Relaxed structures: Li3UO4

In Li3UO4, every Li atom was replaced by Na, Cu or Ag. Each began in the structure of Li3UO4, and the atoms and the lattice relaxed within its symmetry.

Li3UO4 (I4/mmm), spin-polarized, relaxed in HSE06:
{"group": "I4/mmm", "cell": {"a": 4.464, "c": 8.36}, "sites": [["Li", "2a", 0, 0, 0], ["Li", "4d", 0, 0.5, 0.25], ["O", "4c", 0, 0.5, 0], ["O", "4e", 0, 0, 0.263], ["U", "2b", 0, 0, 0.5]]}

Na3UO4 (I4/mmm), spin-polarized, relaxed in r2SCAN:
{"group": "I4/mmm", "cell": {"a": 4.629, "c": 9.864}, "sites": [["Na", "2a", 0, 0, 0], ["Na", "4d", 0, 0.5, 0.25], ["O", "4c", 0, 0.5, 0], ["O", "4e", 0, 0, 0.2987], ["U", "2b", 0, 0, 0.5]]}

Na3UO4 (I4/mmm), spin-polarized, relaxed in HSE06:
{"group": "I4/mmm", "cell": {"a": 4.622, "c": 10.031}, "sites": [["Na", "2a", 0, 0, 0], ["Na", "4d", 0, 0.5, 0.25], ["O", "4c", 0, 0.5, 0], ["O", "4e", 0, 0, 0.3043], ["U", "2b", 0, 0, 0.5]]}

Cu3UO4 (I4/mmm), spin-polarized, unstable to distortion according to a learned potential, relaxed in r2SCAN:
{"group": "I4/mmm", "cell": {"a": 4.607, "c": 8.425}, "sites": [["Cu", "2a", 0, 0, 0], ["Cu", "4d", 0, 0.5, 0.25], ["O", "4c", 0, 0.5, 0], ["O", "4e", 0, 0, 0.2516], ["U", "2b", 0, 0, 0.5]]}

Ag3UO4 (I4/mmm), spin-polarized, unstable to distortion according to a learned potential, relaxed in r2SCAN:
{"group": "I4/mmm", "cell": {"a": 4.61, "c": 11.052}, "sites": [["Ag", "2a", 0, 0, 0], ["Ag", "4d", 0, 0.5, 0.25], ["O", "4c", 0, 0.5, 0], ["O", "4e", 0, 0, 0.3179], ["U", "2b", 0, 0, 0.5]]}

Ag3UO4 (I4/mmm), spin-polarized, unstable to distortion according to a learned potential, relaxed in HSE06:
{"group": "I4/mmm", "cell": {"a": 4.61, "c": 11.259}, "sites": [["Ag", "2a", 0, 0, 0], ["Ag", "4d", 0, 0.5, 0.25], ["O", "4c", 0, 0.5, 0], ["O", "4e", 0, 0, 0.3235], ["U", "2b", 0, 0, 0.5]]}
